Relaxed structures: KICl2

One point defect at a time was put into KICl2: Cl vacancy; I vacancy; K interstitial. The perfect cell has 32 atoms. Its lattice was held, and the atoms relaxed.

KICl2 (C2/c), relaxed in PBEsol:
{"group": "C2/c", "cell": {"a": 14.241, "b": 4.856, "c": 9.002, "beta": 106.02}, "sites": [["Cl", "8f", 0.1592, 0.2436, 0.6381], ["I", "4a", 0, 0, 0], ["K", "4c", 0.25, 0.25, 0]]}

A neutral Cl vacancy in KICl2 (C2/c), 32-atom cell, spin-polarized, relaxed in PBEsol:
31
Lattice="0 9.712 0 2.6448 4.856 -8.6052 -14.2389 0 -0.2651" pbc="T T T"
I -4.496 7.224 -8.684
K -8.024 10.933 -8.675
K -1.006 8.395 -8.638
K -0.881 13.271 -8.637
Cl -9.752 8.515 -7.654
Cl -2.604 10.906 -7.596
Cl -9.821 13.441 -7.649
Cl -2.594 5.992 -7.48
Cl -7.696 6.137 -5.709
Cl -0.57 8.67 -5.568
Cl -7.523 10.984 -5.606
Cl -0.652 3.632 -5.436
I -12.875 9.82 -4.586
K -9.126 3.621 -4.457
I -12.906 4.786 -4.511
K -9.255 8.593 -4.517
K -2.469 10.893 -4.474
K -2.04 6.199 -4.419
I -5.764 7.209 -4.447
I -5.536 2.956 -4.316
Cl -10.986 5.957 -3.335
Cl -10.971 10.948 -3.347
Cl -3.867 8.371 -3.183
Cl -9.074 8.459 -1.371
Cl -2.021 1.178 -1.328
Cl -9.016 3.598 -1.281
Cl -2.032 5.831 -1.322
K -10.722 1.207 -0.214
I -7.156 7.268 -0.185
I -0.096 0.034 -0.045
I -0.078 4.74 -0.05

A neutral I vacancy in KICl2 (C2/c), 32-atom cell, spin-polarized, relaxed in PBEsol:
{"group": "P-1", "cell": {"a": 9.712, "b": 10.229, "c": 14.241, "alpha": 104.06, "beta": 90.0, "gamma": 118.34}, "sites": [["Cl", "2i", 0.0737, 0.3674, 0.8425], ["Cl", "2i", 0.0869, 0.861, 0.8401], ["Cl", "2i", 0.1973, 0.142, 0.6579], ["Cl", "2i", 0.217, 0.6215, 0.6431], ["Cl", "2i", 0.2784, 0.8674, 0.331], ["Cl", "2i", 0.3002, 0.3633, 0.3458], ["Cl", "2i", 0.4304, 0.6509, 0.1693], ["Cl", "2i", 0.4431, 0.1371, 0.156], ["I", "1d", 0.5, 0, 0], ["I", "1g", 0, 0.5, 0.5], ["I", "1h", 0.5, 0.5, 0.5], ["I", "2i", 0.2377, 0.0046, 0.4934], ["I", "2i", 0.2536, 0.5115, 0.0052], ["K", "2i", 0.0943, 0.9986, 0.2218], ["K", "2i", 0.0955, 0.4818, 0.2443], ["K", "2i", 0.3698, 0.985, 0.7361], ["K", "2i", 0.3917, 0.498, 0.7561]]}

A neutral K interstitial in KICl2 (C2/c), 32-atom cell, spin-polarized, relaxed in PBEsol:
{"group": "C2", "cell": {"a": 18.005, "b": 9.712, "c": 14.241, "beta": 106.02}, "sites": [["Cl", "4c", 0.0448, 0.5044, 0.846], ["Cl", "4c", 0.0504, 0.2441, 0.3315], ["Cl", "4c", 0.0567, 0.9983, 0.8458], ["Cl", "4c", 0.0592, 0.7458, 0.3343], ["Cl", "4c", 0.1793, 0.9928, 0.6564], ["Cl", "4c", 0.1933, 0.7407, 0.1619], ["Cl", "4c", 0.1969, 0.257, 0.155], ["Cl", "4c", 0.1985, 0.5068, 0.6788], ["I", "4c", 0.119, 0.6221, 0.0041], ["I", "4c", 0.1239, 0.8592, 0.496], ["I", "4c", 0.1265, 0.1267, 0.0011], ["I", "4c", 0.1293, 0.3849, 0.5058], ["K", "2b", 0, 0.1226, 0.5], ["K", "4c", 0.1234, 0.7442, 0.7621], ["K", "4c", 0.1244, 0.0036, 0.2419], ["K", "4c", 0.128, 0.2663, 0.7696], ["K", "4c", 0.1343, 0.4903, 0.2613]]}
